Relaxed structures: MgZn2SeTe2

In MgZn2SeTe2, a fraction x of the Zn atoms was replaced by Cd. Every composition used one cell of 12 atoms with 4 of these sites, and the atoms and the lattice relaxed.

MgZn2SeTe2 (Imm2), relaxed in r2SCAN (our DFT code):
{"group": "Imm2", "cell": {"a": 4.28, "b": 4.307, "c": 18.216}, "sites": [["Mg", "2a", 0, 0, 0.1567], ["Se", "2b", 0, 0.5, 0.078], ["Te", "2b", 0, 0.5, 0.4214], ["Te", "2b", 0, 0.5, 0.7528], ["Zn", "2a", 0, 0, 0.5047], ["Zn", "2a", 0, 0, 0.8364]]}

MgZn2SeTe2 (started in Imm2), relaxed in rev-vdW-DF2 (VASP):
{"group": "C2", "cell": {"a": 6.091, "b": 18.272, "c": 4.295, "beta": 134.83}, "sites": [["Mg", "2a", 0, 0.8431, 0], ["Se", "2b", 0, 0.4215, 0.5], ["Te", "2b", 0, 0.0787, 0.5], ["Te", "2b", 0, 0.7476, 0.5], ["Zn", "2a", 0, 0.1639, 0], ["Zn", "2a", 0, 0.4952, 0]]}

Mg2Zn3CdSe2Te4 (C2), relaxed in PBEsol (our DFT code):
{"group": "C2", "cell": {"a": 6.115, "b": 18.257, "c": 6.116, "beta": 90.49}, "sites": [["Cd", "2b", 0, 0.6654, 0.5], ["Mg", "2a", 0, 0.8461, 0], ["Mg", "2b", 0, 0.3442, 0.5], ["Se", "4c", 0.2497, 0.4225, 0.2535], ["Te", "4c", 0.2376, 0.2508, 0.7645], ["Te", "4c", 0.2416, 0.0743, 0.2406], ["Zn", "2a", 0, 0.1618, 0], ["Zn", "2a", 0, 0.493, 0], ["Zn", "2b", 0, 0.9942, 0.5]]}

MgZnCdSeTe2 (C2), relaxed in r2SCAN (our DFT code):
{"group": "C2", "cell": {"a": 6.264, "b": 18.442, "c": 6.239, "beta": 90.21}, "sites": [["Cd", "2a", 0, 0.4924, 0], ["Cd", "2b", 0, 0.6679, 0.5], ["Mg", "2a", 0, 0.8448, 0], ["Mg", "2b", 0, 0.3418, 0.5], ["Se", "4c", 0.2374, 0.9171, 0.7328], ["Te", "4c", 0.2297, 0.0786, 0.2514], ["Te", "4c", 0.238, 0.2523, 0.7671], ["Zn", "2a", 0, 0.1642, 0], ["Zn", "2b", 0, 0.9929, 0.5]]}

MgZnCdSeTe2 (C2), relaxed in PBEsol (our DFT code):
{"group": "C2", "cell": {"a": 6.216, "b": 18.334, "c": 6.194, "beta": 90.35}, "sites": [["Cd", "2a", 0, 0.4927, 0], ["Cd", "2b", 0, 0.668, 0.5], ["Mg", "2a", 0, 0.8451, 0], ["Mg", "2b", 0, 0.3416, 0.5], ["Se", "4c", 0.2378, 0.9179, 0.733], ["Te", "4c", 0.2306, 0.0786, 0.2517], ["Te", "4c", 0.2381, 0.2513, 0.7675], ["Zn", "2a", 0, 0.1635, 0], ["Zn", "2b", 0, 0.9935, 0.5]]}

MgZnCdSeTe2 (C2), relaxed in rev-vdW-DF2 (VASP):
{"group": "C2", "cell": {"a": 6.276, "b": 18.482, "c": 6.253, "beta": 90.21}, "sites": [["Cd", "2a", 0, 0.4924, 0], ["Cd", "2b", 0, 0.6683, 0.5], ["Mg", "2a", 0, 0.8448, 0], ["Mg", "2b", 0, 0.3416, 0.5], ["Se", "4c", 0.2377, 0.9167, 0.7331], ["Te", "4c", 0.2305, 0.0787, 0.2517], ["Te", "4c", 0.2382, 0.2525, 0.7673], ["Zn", "2a", 0, 0.1641, 0], ["Zn", "2b", 0, 0.9929, 0.5]]}

Mg2ZnCd3Se2Te4 (C2), relaxed in PBEsol (our DFT code):
{"group": "C2", "cell": {"a": 6.273, "b": 18.592, "c": 6.275, "beta": 90.12}, "sites": [["Cd", "2a", 0, 0.492, 0], ["Cd", "2b", 0, 0.6683, 0.5], ["Cd", "2b", 0, 0.9941, 0.5], ["Mg", "2a", 0, 0.8416, 0], ["Mg", "2b", 0, 0.3402, 0.5], ["Se", "4c", 0.2495, 0.9133, 0.7467], ["Te", "4c", 0.2387, 0.2515, 0.7626], ["Te", "4c", 0.2403, 0.0835, 0.2382], ["Zn", "2a", 0, 0.1673, 0]]}
